Relaxed structures: CoPt

The outermost plane of Pt on both faces of a (001) film of CoPt was replaced by Si, Fe or Rh. The film has 8 atoms in its cell. They relaxed, at the in-plane lattice that an earlier step gave it.

A (001) film of CoPt, about 9 Å thick ({10-10} on the underlying hexagonal axes), spin-polarized, relaxed in PBEsol (Quantum ESPRESSO):
8
Lattice="4.2606 0 0 0 2.6743 0 0 0 20.4583" pbc="T T F"
Pt 1.065 1.337 6.587
Co 3.195 0 7.147
Co 1.065 0 8.722
Pt 3.195 1.337 9.393
Pt 1.065 1.337 11.065
Co 3.195 0 11.736
Co 1.065 0 13.311
Pt 3.195 1.337 13.871

A (001) film of CoPt, about 9 Å thick ({10-10} on the underlying hexagonal axes), with Si for the outermost Pt, spin-polarized, relaxed in PBEsol (Quantum ESPRESSO):
8
Lattice="4.2606 0 0 0 2.6743 0 0 0 20.3191" pbc="T T F"
Si 1.065 1.337 6.812
Co 3.195 0 7.099
Co 1.065 0 8.7
Pt 3.195 1.337 9.301
Pt 1.065 1.337 11.018
Co 3.195 0 11.619
Co 1.065 0 13.22
Si 3.195 1.337 13.507

A (001) film of CoPt, about 9 Å thick ({10-10} on the underlying hexagonal axes), with Fe for the outermost Pt, spin-polarized, relaxed in PBEsol (Quantum ESPRESSO):
8
Lattice="4.2606 0 0 0 2.6743 0 0 0 20.3191" pbc="T T F"
Fe 1.065 1.337 6.726
Co 3.195 0 7.125
Co 1.065 0 8.648
Pt 3.195 1.337 9.304
Pt 1.065 1.337 11.015
Co 3.195 0 11.671
Co 1.065 0 13.195
Fe 3.195 1.337 13.593

A (001) film of CoPt, about 9 Å thick ({10-10} on the underlying hexagonal axes), with Rh for the outermost Pt, spin-polarized, relaxed in PBEsol (Quantum ESPRESSO):
8
Lattice="4.2606 0 0 0 2.6743 0 0 0 20.3191" pbc="T T F"
Rh 1.065 1.337 6.534
Co 3.195 0 7.121
Co 1.065 0 8.619
Pt 3.195 1.337 9.325
Pt 1.065 1.337 10.994
Co 3.195 0 11.7
Co 1.065 0 13.198
Rh 3.195 1.337 13.785
